Relaxed structures: In7P6Sb

Shear strain was applied to In7P6Sb between [1-100] and [11-20]. The strain is the decrease of the right angle between them, in hundredths of a radian. Indices refer to the conventional cell of the ordered crystal (R3m). On the cubic axes of the simpler crystal in which P and Sb aren't told apart, [11-20] is of the type <110> and [1-100] is of the type <211>. Only the atoms relaxed in the strained cells.

In7P6Sb (R3m), relaxed in HSE06:
{"group": "R3m", "cell": {"a": 4.233, "c": 72.792}, "sites": [["In", "3a", 0, 0, 0], ["In", "3a", 0, 0, 0.1394], ["In", "3a", 0, 0, 0.2869], ["In", "3a", 0, 0, 0.4262], ["In", "3a", 0, 0, 0.5738], ["In", "3a", 0, 0, 0.7131], ["In", "3a", 0, 0, 0.8609], ["P", "3a", 0, 0, 0.0352], ["P", "3a", 0, 0, 0.3221], ["P", "3a", 0, 0, 0.4614], ["P", "3a", 0, 0, 0.609], ["P", "3a", 0, 0, 0.7483], ["P", "3a", 0, 0, 0.8959], ["Sb", "3a", 0, 0, 0.178]]}

In7P6Sb (R3m), relaxed in PBE0+SOC:
{"group": "R3m", "cell": {"a": 4.227, "c": 72.69}, "sites": [["In", "3a", 0, 0, 0], ["In", "3a", 0, 0, 0.1394], ["In", "3a", 0, 0, 0.2869], ["In", "3a", 0, 0, 0.4262], ["In", "3a", 0, 0, 0.5738], ["In", "3a", 0, 0, 0.7131], ["In", "3a", 0, 0, 0.8609], ["P", "3a", 0, 0, 0.0352], ["P", "3a", 0, 0, 0.3221], ["P", "3a", 0, 0, 0.4614], ["P", "3a", 0, 0, 0.609], ["P", "3a", 0, 0, 0.7483], ["P", "3a", 0, 0, 0.8959], ["Sb", "3a", 0, 0, 0.178]]}

In7P6Sb (R3m), +1.5% shear strain between [1-100] and [11-20], relaxed in r2SCAN:
14
Lattice="3.6542 -2.0914 0 -0.0318 -4.2379 0 -1.2075 2.1098 -24.3081" pbc="T T T"
P 2.415 -4.215 -21.745
In 0 -0.007 -20.925
P 0 0.003 -18.362
In 1.208 -2.118 -17.543
P 1.207 -2.111 -14.977
In 2.415 -4.232 -14.155
Sb 2.414 -4.208 -11.334
In -0.001 -0.009 -10.129
P 0 0.011 -7.588
In 1.207 -2.11 -6.765
P 1.207 -2.102 -4.204
In 2.415 -4.223 -3.381
P 2.415 -4.213 -0.82
In 0 -0.005 0.001

In7P6Sb (R3m), +1.5% shear strain between [1-100] and [11-20], relaxed in PBEsol:
14
Lattice="3.6352 -2.0805 0 -0.0316 -4.2158 0 -1.2012 2.0988 -24.1975" pbc="T T T"
P 2.402 -4.193 -21.646
In 0 -0.007 -20.832
P 0 0.002 -18.28
In 1.201 -2.108 -17.466
P 1.201 -2.1 -14.911
In 2.402 -4.21 -14.097
Sb 2.402 -4.185 -11.288
In 0 -0.011 -10.076
P 0 0.013 -7.549
In 1.202 -2.098 -6.73
P 1.201 -2.09 -4.182
In 2.403 -4.2 -3.363
P 2.402 -4.191 -0.814
In 0 -0.005 0.001

In7P6Sb (R3m), +1.5% shear strain between [1-100] and [11-20], relaxed in HSE06:
14
Lattice="3.6498 -2.0889 0 -0.0317 -4.2327 0 -1.206 2.1072 -24.2612" pbc="T T T"
P 2.412 -4.209 -21.702
In 0 -0.006 -20.882
P 0 0.003 -18.323
In 1.206 -2.115 -17.502
P 1.206 -2.107 -14.942
In 2.413 -4.226 -14.117
Sb 2.412 -4.207 -11.307
In 0.001 -0.007 -10.12
P 0 0.01 -7.579
In 1.206 -2.108 -6.76
P 1.206 -2.099 -4.2
In 2.412 -4.217 -3.379
P 2.412 -4.208 -0.82
In 0 -0.005 0

In7P6Sb (R3m), +1.5% shear strain between [1-100] and [11-20], relaxed in PBE0+SOC:
14
Lattice="3.6446 -2.0859 0 -0.0317 -4.2267 0 -1.2043 2.1042 -24.2306" pbc="T T T"
P 2.408 -4.205 -21.675
In 0 -0.008 -20.854
P 0 0.001 -18.299
In 1.204 -2.114 -17.478
P 1.204 -2.107 -14.922
In 2.408 -4.222 -14.096
Sb 2.41 -4.197 -11.292
In 0.002 0 -10.11
P -0.001 0.011 -7.571
In 1.204 -2.104 -6.753
P 1.204 -2.096 -4.195
In 2.408 -4.211 -3.375
P 2.408 -4.203 -0.819
In 0 -0.006 0

In7P6Sb (R3m), +3% shear strain between [1-100] and [11-20], relaxed in r2SCAN:
14
Lattice="3.6383 -2.0639 0 -0.0636 -4.2379 0 -1.1916 2.1006 -24.3081" pbc="T T T"
P 2.384 -4.193 -21.745
In 0.001 -0.014 -20.925
P 0.001 0.004 -18.362
In 1.193 -2.119 -17.543
P 1.192 -2.103 -14.977
In 2.384 -4.227 -14.156
Sb 2.38 -4.178 -11.334
In -0.003 -0.012 -10.128
P 0 0.023 -7.588
In 1.192 -2.1 -6.764
P 1.192 -2.084 -4.204
In 2.384 -4.207 -3.38
P 2.383 -4.188 -0.82
In 0.001 -0.01 0.001

In7P6Sb (R3m), +3% shear strain between [1-100] and [11-20], relaxed in PBEsol:
14
Lattice="3.6193 -2.0531 0 -0.0632 -4.2158 0 -1.1854 2.0896 -24.1975" pbc="T T T"
P 2.371 -4.171 -21.646
In 0 -0.015 -20.832
P 0 0.003 -18.28
In 1.186 -2.11 -17.466
P 1.186 -2.094 -14.911
In 2.372 -4.207 -14.097
Sb 2.369 -4.155 -11.288
In -0.001 -0.013 -10.076
P 0 0.026 -7.549
In 1.186 -2.087 -6.73
P 1.185 -2.071 -4.182
In 2.371 -4.184 -3.363
P 2.371 -4.166 -0.815
In 0 -0.01 0.002

In7P6Sb (R3m), +3% shear strain between [1-100] and [11-20], relaxed in HSE06:
14
Lattice="3.6339 -2.0614 0 -0.0635 -4.2327 0 -1.1901 2.098 -24.2612" pbc="T T T"
P 2.38 -4.187 -21.702
In 0 -0.013 -20.881
P -0.001 0.006 -18.323
In 1.19 -2.114 -17.501
P 1.189 -2.098 -14.941
In 2.379 -4.218 -14.115
Sb 2.385 -4.182 -11.306
In 0.005 -0.014 -10.122
P -0.002 0.022 -7.58
In 1.189 -2.098 -6.761
P 1.189 -2.081 -4.201
In 2.38 -4.202 -3.379
P 2.38 -4.183 -0.82
In 0 -0.009 0

In7P6Sb (R3m), +3% shear strain between [1-100] and [11-20], relaxed in PBE0+SOC:
14
Lattice="3.6287 -2.0584 0 -0.0634 -4.2267 0 -1.1884 2.095 -24.2306" pbc="T T T"
P 2.377 -4.183 -21.675
In 0 -0.015 -20.854
P 0 0.003 -18.299
In 1.189 -2.115 -17.477
P 1.188 -2.099 -14.921
In 2.377 -4.217 -14.093
Sb 2.38 -4.167 -11.291
In 0.003 -0.002 -10.112
P -0.002 0.022 -7.572
In 1.187 -2.095 -6.755
P 1.187 -2.078 -4.196
In 2.376 -4.196 -3.376
P 2.376 -4.178 -0.82
In 0 -0.011 0

In7P6Sb (R3m), +4.5% shear strain between [1-100] and [11-20], relaxed in r2SCAN:
14
Lattice="3.6225 -2.0364 0 -0.0954 -4.2379 0 -1.1757 2.0914 -24.3081" pbc="T T T"
P 2.352 -4.171 -21.745
In 0.001 -0.022 -20.926
P 0.001 0.005 -18.362
In 1.177 -2.12 -17.544
P 1.178 -2.096 -14.978
In 2.354 -4.222 -14.158
Sb 2.346 -4.148 -11.335
In -0.005 -0.017 -10.127
P 0 0.035 -7.587
In 1.176 -2.09 -6.763
P 1.176 -2.065 -4.203
In 2.352 -4.191 -3.379
P 2.351 -4.164 -0.82
In 0.001 -0.015 0.002

In7P6Sb (R3m), +4.5% shear strain between [1-100] and [11-20], relaxed in PBEsol:
14
Lattice="3.6035 -2.0257 0 -0.0949 -4.2158 0 -1.1696 2.0805 -24.1975" pbc="T T T"
P 2.339 -4.149 -21.646
In 0.001 -0.023 -20.832
P 0 0.004 -18.28
In 1.17 -2.112 -17.466
P 1.17 -2.088 -14.911
In 2.341 -4.203 -14.097
Sb 2.336 -4.125 -11.289
In -0.002 -0.017 -10.076
P 0 0.039 -7.55
In 1.17 -2.077 -6.73
P 1.169 -2.052 -4.182
In 2.34 -4.168 -3.363
P 2.339 -4.141 -0.815
In 0.001 -0.015 0.002

In7P6Sb (R3m), +4.5% shear strain between [1-100] and [11-20], relaxed in HSE06:
14
Lattice="3.618 -2.0339 0 -0.0952 -4.2327 0 -1.1743 2.0889 -24.2612" pbc="T T T"
P 2.349 -4.166 -21.702
In 0.002 -0.021 -20.881
P 0.001 0.006 -18.322
In 1.176 -2.116 -17.5
P 1.176 -2.092 -14.941
In 2.351 -4.214 -14.113
Sb 2.346 -4.148 -11.306
In -0.001 -0.013 -10.123
P -0.003 0.033 -7.581
In 1.172 -2.089 -6.762
P 1.173 -2.064 -4.201
In 2.348 -4.186 -3.38
P 2.348 -4.16 -0.821
In 0.001 -0.015 0

In7P6Sb (R3m), +4.5% shear strain between [1-100] and [11-20], relaxed in PBE0+SOC:
14
Lattice="3.6129 -2.031 0 -0.0951 -4.2267 0 -1.1726 2.0859 -24.2306" pbc="T T T"
P 2.346 -4.162 -21.675
In 0.002 -0.024 -20.853
P 0.002 0.003 -18.299
In 1.175 -2.116 -17.476
P 1.176 -2.094 -14.921
In 2.349 -4.214 -14.093
Sb 2.34 -4.132 -11.292
In -0.003 0.001 -10.113
P -0.003 0.033 -7.572
In 1.171 -2.085 -6.755
P 1.171 -2.061 -4.196
In 2.345 -4.18 -3.376
P 2.345 -4.155 -0.82
In 0.001 -0.016 0.001
